Relaxed structures: Li2F

A uniaxial stress strained Li2F along [11-20]. Positive strain is tensile. The atoms and the rest of the lattice relaxed, so that the only stress is the imposed one.

Li2F (P-3m1), -1.6% uniaxial strain along [11-20], relaxed in PBEsol (VASP):
{"group": "C2/m", "cell": {"a": 4.966, "b": 2.807, "c": 5.02, "beta": 90.51}, "sites": [["F", "2a", 0, 0, 0], ["Li", "4i", 0.1634, 0.5, 0.7674]]}

Li2F (P-3m1), -1.6% uniaxial strain along [11-20], relaxed in PBE (CP2K):
{"group": "C2/m", "cell": {"a": 5.04, "b": 2.849, "c": 5.071, "beta": 90.36}, "sites": [["F", "2a", 0, 0, 0], ["Li", "4i", 0.1632, 0.5, 0.7671]]}

Li2F (P-3m1), -0.8% uniaxial strain along [11-20], relaxed in PBEsol (VASP):
{"group": "C2/m", "cell": {"a": 4.954, "b": 2.83, "c": 5.02, "beta": 90.18}, "sites": [["F", "2a", 0, 0, 0], ["Li", "4i", 0.1653, 0.5, 0.7677]]}

Li2F (P-3m1), -0.8% uniaxial strain along [11-20], relaxed in PBE (CP2K):
{"group": "C2/m", "cell": {"a": 5.027, "b": 2.872, "c": 5.07, "beta": 90.19}, "sites": [["F", "2a", 0, 0, 0], ["Li", "4i", 0.1649, 0.5, 0.7674]]}

Li2F (P-3m1), +0.8% uniaxial strain along [11-20], relaxed in PBEsol (VASP):
{"group": "C2/m", "cell": {"a": 4.929, "b": 2.876, "c": 5.019, "beta": 90.17}, "sites": [["F", "2a", 0, 0, 0], ["Li", "4i", 0.168, 0.5, 0.2318]]}

Li2F (P-3m1), +0.8% uniaxial strain along [11-20], relaxed in PBE (CP2K):
{"group": "C2/m", "cell": {"a": 5.002, "b": 2.919, "c": 5.07, "beta": 90.14}, "sites": [["F", "2a", 0, 0, 0], ["Li", "4i", 0.1683, 0.5, 0.2322]]}

Li2F (P-3m1), +1.6% uniaxial strain along [11-20], relaxed in PBEsol (VASP):
{"group": "C2/m", "cell": {"a": 4.917, "b": 2.899, "c": 5.019, "beta": 90.33}, "sites": [["F", "2a", 0, 0, 0], ["Li", "4i", 0.1693, 0.5, 0.2316]]}

Li2F (P-3m1), +1.6% uniaxial strain along [11-20], relaxed in PBE (CP2K):
{"group": "C2/m", "cell": {"a": 4.989, "b": 2.942, "c": 5.071, "beta": 90.37}, "sites": [["F", "2a", 0, 0, 0], ["Li", "4i", 0.1703, 0.5, 0.232]]}

Li2F (P-3m1), +1.6% uniaxial strain along [11-20], other dimensions held, relaxed in PBEsol (VASP):
{"group": "C2/m", "cell": {"a": 4.941, "b": 2.899, "c": 5.02, "beta": 90.0}, "sites": [["F", "2a", 0, 0, 0], ["Li", "4i", 0.168, 0.5, 0.2314]]}

Li2F (P-3m1), +1.6% uniaxial strain along [11-20], other dimensions held, relaxed in PBE (CP2K):
{"group": "C2/m", "cell": {"a": 5.015, "b": 2.942, "c": 5.071, "beta": 90.0}, "sites": [["F", "2a", 0, 0, 0], ["Li", "4i", 0.1686, 0.5, 0.2318]]}
